Relaxed structures: InSbTe3

In InSbTe3, every In atom was replaced by Al or Ga. Each began in the structure of InSbTe3, and the atoms and the lattice relaxed within its symmetry.

InSbTe3 (R3m), relaxed in PBE+D3(BJ) (VASP):
{"group": "R3m", "cell": {"a": 4.276, "c": 29.167}, "sites": [["In", "3a", 0, 0, 0.5997], ["Sb", "3a", 0, 0, 0.3988], ["Te", "3a", 0, 0, 0.2134], ["Te", "3a", 0, 0, 0.7904], ["Te", "3a", 0, 0, 0.9977]]}

InSbTe3 (R3m), relaxed in vdW-DF-C09 (SIESTA):
{"group": "R3m", "cell": {"a": 4.286, "c": 29.358}, "sites": [["In", "3a", 0, 0, 0.4005], ["Sb", "3a", 0, 0, 0.601], ["Te", "3a", 0, 0, 0.003], ["Te", "3a", 0, 0, 0.2089], ["Te", "3a", 0, 0, 0.7866]]}

AlSbTe3 (R3m), relaxed in vdW-DF-C09 (SIESTA):
{"group": "R3m", "cell": {"a": 4.132, "c": 29.665}, "sites": [["Al", "3a", 0, 0, 0.6008], ["Sb", "3a", 0, 0, 0.3974], ["Te", "3a", 0, 0, 0.2196], ["Te", "3a", 0, 0, 0.7908], ["Te", "3a", 0, 0, 0.9913]]}

GaSbTe3 (R3m), relaxed in vdW-DF-C09 (SIESTA):
{"group": "R3m", "cell": {"a": 4.148, "c": 29.304}, "sites": [["Ga", "3a", 0, 0, 0.4012], ["Sb", "3a", 0, 0, 0.6027], ["Te", "3a", 0, 0, 0.0056], ["Te", "3a", 0, 0, 0.2074], ["Te", "3a", 0, 0, 0.7832]]}

GaSbTe3 (R3m), held on the lattice of InSbTe3, relaxed in PBE+D3(BJ) (VASP):
{"group": "R3m", "cell": {"a": 4.276, "c": 29.166}, "sites": [["Ga", "3a", 0, 0, 0.599], ["Sb", "3a", 0, 0, 0.3964], ["Te", "3a", 0, 0, 0.2195], ["Te", "3a", 0, 0, 0.7892], ["Te", "3a", 0, 0, 0.9959]]}

GaSbTe3 (R3m), held on the lattice of InSbTe3, relaxed in vdW-DF-C09 (SIESTA):
{"group": "R3m", "cell": {"a": 4.286, "c": 29.346}, "sites": [["Ga", "3a", 0, 0, 0.4015], ["Sb", "3a", 0, 0, 0.6031], ["Te", "3a", 0, 0, 0.0045], ["Te", "3a", 0, 0, 0.2095], ["Te", "3a", 0, 0, 0.7814]]}
